Relaxed structures: Hf4ZnN2S

In Hf4ZnN2S, one N atom in 8 was replaced by C, O or Se. All runs used one cell of 32 atoms, in which the atoms and the lattice relaxed.

Hf4ZnN2S (P-6m2), relaxed in PBEsol:
{"group": "P-6m2", "cell": {"a": 3.247, "c": 12.773}, "sites": [["Hf", "2g", 0, 0, 0.3607], ["Hf", "2h", "1/3", "2/3", 0.1703], ["N", "2i", "2/3", "1/3", 0.2616], ["S", "1d", "1/3", "2/3", 0.5], ["Zn", "1a", 0, 0, 0]]}

Hf4ZnN2S (P-6m2), relaxed in r2SCAN+rVV10:
{"group": "P-6m2", "cell": {"a": 3.259, "c": 12.809}, "sites": [["Hf", "2g", 0, 0, 0.3602], ["Hf", "2h", "1/3", "2/3", 0.1694], ["N", "2i", "2/3", "1/3", 0.2614], ["S", "1d", "1/3", "2/3", 0.5], ["Zn", "1a", 0, 0, 0]]}

C substituting for N in Hf4ZnN2S (P-6m2), 1 in 8, relaxed in r2SCAN:
{"group": "P3m1", "cell": {"a": 6.552, "c": 12.869}, "sites": [["C", "1a", 0, 0, 0.2628], ["Hf", "1b", "1/3", "2/3", 0.1719], ["Hf", "1b", "1/3", "2/3", 0.8277], ["Hf", "1c", "2/3", "1/3", 0.3599], ["Hf", "1c", "2/3", "1/3", 0.64], ["Hf", "3d", 0.1662, 0.3324, 0.6402], ["Hf", "3d", 0.1666, 0.3331, 0.3605], ["Hf", "3d", 0.333, 0.1665, 0.1687], ["Hf", "3d", 0.3332, 0.1666, 0.8303], ["N", "1a", 0, 0, 0.739], ["N", "3d", 0.5005, 0.0011, 0.7377], ["N", "3d", 0.5009, 0.0017, 0.2623], ["S", "1b", "1/3", "2/3", 0.502], ["S", "3d", 0.3341, 0.167, 0.5002], ["Zn", "1c", "2/3", "1/3", 0.9988], ["Zn", "3d", 0.1723, 0.3446, 0.9993]]}

C substituting for N in Hf4ZnN2S (P-6m2), 1 in 8, relaxed in PBEsol:
{"group": "P3m1", "cell": {"a": 6.504, "c": 12.801}, "sites": [["C", "1a", 0, 0, 0.263], ["Hf", "1b", "1/3", "2/3", 0.1719], ["Hf", "1b", "1/3", "2/3", 0.8279], ["Hf", "1c", "2/3", "1/3", 0.3604], ["Hf", "1c", "2/3", "1/3", 0.6395], ["Hf", "3d", 0.1664, 0.3328, 0.6397], ["Hf", "3d", 0.1669, 0.3338, 0.3612], ["Hf", "3d", 0.3332, 0.1666, 0.8298], ["Hf", "3d", 0.3334, 0.1667, 0.1692], ["N", "1a", 0, 0, 0.7387], ["N", "3d", 0.5004, 0.0008, 0.7379], ["N", "3d", 0.5006, 0.0012, 0.262], ["S", "1b", "1/3", "2/3", 0.5019], ["S", "3d", 0.334, 0.167, 0.5002], ["Zn", "1c", "2/3", "1/3", 0.9987], ["Zn", "3d", 0.1707, 0.3414, 0.9993]]}

C substituting for N in Hf4ZnN2S (P-6m2), 1 in 8, relaxed in r2SCAN+rVV10:
{"group": "P3m1", "cell": {"a": 6.53, "c": 12.827}, "sites": [["C", "1a", 0, 0, 0.2626], ["Hf", "1b", "1/3", "2/3", 0.1715], ["Hf", "1b", "1/3", "2/3", 0.8281], ["Hf", "1c", "2/3", "1/3", 0.3599], ["Hf", "1c", "2/3", "1/3", 0.64], ["Hf", "3d", 0.1662, 0.3323, 0.6402], ["Hf", "3d", 0.1666, 0.3333, 0.3606], ["Hf", "3d", 0.3331, 0.1666, 0.1682], ["Hf", "3d", 0.3332, 0.1666, 0.8308], ["N", "1a", 0, 0, 0.7393], ["N", "3d", 0.5006, 0.0011, 0.738], ["N", "3d", 0.5009, 0.0018, 0.262], ["S", "1b", "1/3", "2/3", 0.502], ["S", "3d", 0.3341, 0.167, 0.5002], ["Zn", "1c", "2/3", "1/3", 0.9987], ["Zn", "3d", 0.1725, 0.3451, 0.9993]]}

O substituting for N in Hf4ZnN2S (P-6m2), 1 in 8, relaxed in r2SCAN:
{"group": "P3m1", "cell": {"a": 6.542, "c": 12.841}, "sites": [["Hf", "1b", "1/3", "2/3", 0.167], ["Hf", "1b", "1/3", "2/3", 0.8329], ["Hf", "1c", "2/3", "1/3", 0.3601], ["Hf", "1c", "2/3", "1/3", 0.6408], ["Hf", "3d", 0.1672, 0.3343, 0.6402], ["Hf", "3d", 0.1711, 0.3423, 0.3618], ["Hf", "3d", 0.333, 0.1665, 0.8298], ["Hf", "3d", 0.3409, 0.1704, 0.1693], ["N", "1a", 0, 0, 0.7373], ["N", "3d", 0.0013, 0.5006, 0.7392], ["N", "3d", 0.0033, 0.5017, 0.2597], ["O", "1a", 0, 0, 0.2607], ["S", "1b", "1/3", "2/3", 0.4999], ["S", "3d", 0.3334, 0.1667, 0.5002], ["Zn", "1c", "2/3", "1/3", 0.9998], ["Zn", "3d", 0.159, 0.3181, 0.0003]]}

O substituting for N in Hf4ZnN2S (P-6m2), 1 in 8, relaxed in PBEsol:
{"group": "P3m1", "cell": {"a": 6.498, "c": 12.766}, "sites": [["Hf", "1b", "1/3", "2/3", 0.1687], ["Hf", "1b", "1/3", "2/3", 0.8315], ["Hf", "1c", "2/3", "1/3", 0.3607], ["Hf", "1c", "2/3", "1/3", 0.6401], ["Hf", "3d", 0.167, 0.3339, 0.6395], ["Hf", "3d", 0.1696, 0.3392, 0.362], ["Hf", "3d", 0.333, 0.1665, 0.8295], ["Hf", "3d", 0.3403, 0.1701, 0.1698], ["N", "1a", 0, 0, 0.7376], ["N", "3d", 0.0008, 0.5004, 0.7389], ["N", "3d", 0.0026, 0.5013, 0.2606], ["O", "1a", 0, 0, 0.2596], ["S", "1b", "1/3", "2/3", 0.4991], ["S", "3d", 0.3333, 0.1667, 0.5003], ["Zn", "1c", "2/3", "1/3", 0.9999], ["Zn", "3d", 0.1619, 0.3238, 0.0004]]}

O substituting for N in Hf4ZnN2S (P-6m2), 1 in 8, relaxed in r2SCAN+rVV10:
{"group": "P3m1", "cell": {"a": 6.52, "c": 12.797}, "sites": [["Hf", "1b", "1/3", "2/3", 0.1664], ["Hf", "1b", "1/3", "2/3", 0.8336], ["Hf", "1c", "2/3", "1/3", 0.36], ["Hf", "1c", "2/3", "1/3", 0.6408], ["Hf", "3d", 0.1672, 0.3344, 0.6402], ["Hf", "3d", 0.1706, 0.3413, 0.3616], ["Hf", "3d", 0.333, 0.1665, 0.8304], ["Hf", "3d", 0.3405, 0.1703, 0.1688], ["N", "1a", 0, 0, 0.7376], ["N", "3d", 0.0013, 0.5007, 0.7395], ["N", "3d", 0.0034, 0.5017, 0.2595], ["O", "1a", 0, 0, 0.2602], ["S", "1b", "1/3", "2/3", 0.4997], ["S", "3d", 0.3334, 0.1667, 0.5003], ["Zn", "1c", "2/3", "1/3", 0.9998], ["Zn", "3d", 0.159, 0.3179, 0.0004]]}

Se substituting for N in Hf4ZnN2S (P-6m2), 1 in 8, relaxed in r2SCAN:
{"group": "P3m1", "cell": {"a": 6.655, "c": 12.904}, "sites": [["Hf", "1b", "1/3", "2/3", 0.1711], ["Hf", "1b", "1/3", "2/3", 0.8249], ["Hf", "1c", "2/3", "1/3", 0.3602], ["Hf", "1c", "2/3", "1/3", 0.6429], ["Hf", "3d", 0.1639, 0.3278, 0.6431], ["Hf", "3d", 0.1865, 0.373, 0.3694], ["Hf", "3d", 0.3322, 0.1661, 0.8304], ["Hf", "3d", 0.3625, 0.1813, 0.1586], ["N", "1a", 0, 0, 0.7409], ["N", "3d", 0.5004, 0.0008, 0.258], ["N", "3d", 0.5009, 0.0018, 0.7373], ["S", "1b", "1/3", "2/3", 0.5152], ["S", "3d", 0.3362, 0.1681, 0.5021], ["Se", "1a", 0, 0, 0.2668], ["Zn", "1c", "2/3", "1/3", 0.9901], ["Zn", "3d", 0.1776, 0.3551, 0.997]]}

Se substituting for N in Hf4ZnN2S (P-6m2), 1 in 8, relaxed in PBEsol:
{"group": "P3m1", "cell": {"a": 6.609, "c": 12.817}, "sites": [["Hf", "1b", "1/3", "2/3", 0.171], ["Hf", "1b", "1/3", "2/3", 0.826], ["Hf", "1c", "2/3", "1/3", 0.3609], ["Hf", "1c", "2/3", "1/3", 0.642], ["Hf", "3d", 0.1649, 0.3297, 0.6423], ["Hf", "3d", 0.1846, 0.3691, 0.3691], ["Hf", "3d", 0.3325, 0.1663, 0.8292], ["Hf", "3d", 0.3633, 0.1817, 0.1602], ["N", "1a", 0, 0, 0.7396], ["N", "3d", 0.0005, 0.5003, 0.2593], ["N", "3d", 0.5006, 0.0012, 0.7379], ["S", "1b", "1/3", "2/3", 0.5133], ["S", "3d", 0.3361, 0.168, 0.5019], ["Se", "1a", 0, 0, 0.2652], ["Zn", "1c", "2/3", "1/3", 0.99], ["Zn", "3d", 0.172, 0.3439, 0.9975]]}

Se substituting for N in Hf4ZnN2S (P-6m2), 1 in 8, relaxed in r2SCAN+rVV10:
{"group": "P3m1", "cell": {"a": 6.631, "c": 12.859}, "sites": [["Hf", "1b", "1/3", "2/3", 0.1712], ["Hf", "1b", "1/3", "2/3", 0.825], ["Hf", "1c", "2/3", "1/3", 0.3599], ["Hf", "1c", "2/3", "1/3", 0.6429], ["Hf", "3d", 0.1638, 0.3276, 0.6431], ["Hf", "3d", 0.186, 0.372, 0.3694], ["Hf", "3d", 0.3323, 0.1661, 0.8312], ["Hf", "3d", 0.3621, 0.181, 0.1577], ["N", "1a", 0, 0, 0.7415], ["N", "3d", 0.5007, 0.0013, 0.258], ["N", "3d", 0.5011, 0.0022, 0.7377], ["S", "1b", "1/3", "2/3", 0.515], ["S", "3d", 0.3361, 0.1681, 0.5021], ["Se", "1a", 0, 0, 0.2661], ["Zn", "1c", "2/3", "1/3", 0.9901], ["Zn", "3d", 0.1787, 0.3573, 0.9971]]}
